Relaxed structures: FePt2Ni

In FePt2Ni, every Ni atom was replaced by Cu or Au. Each began in the structure of FePt2Ni, and the atoms and the lattice relaxed within its symmetry.

FePt2Au (P4/mmm), held on the lattice of FePt2Ni, spin-polarized, relaxed in PBEsol (VASP):
{"group": "P4/mmm", "cell": {"a": 3.81, "c": 3.63}, "sites": [["Au", "1c", 0.5, 0.5, 0], ["Fe", "1a", 0, 0, 0], ["Pt", "2e", 0, 0.5, 0.5]]}
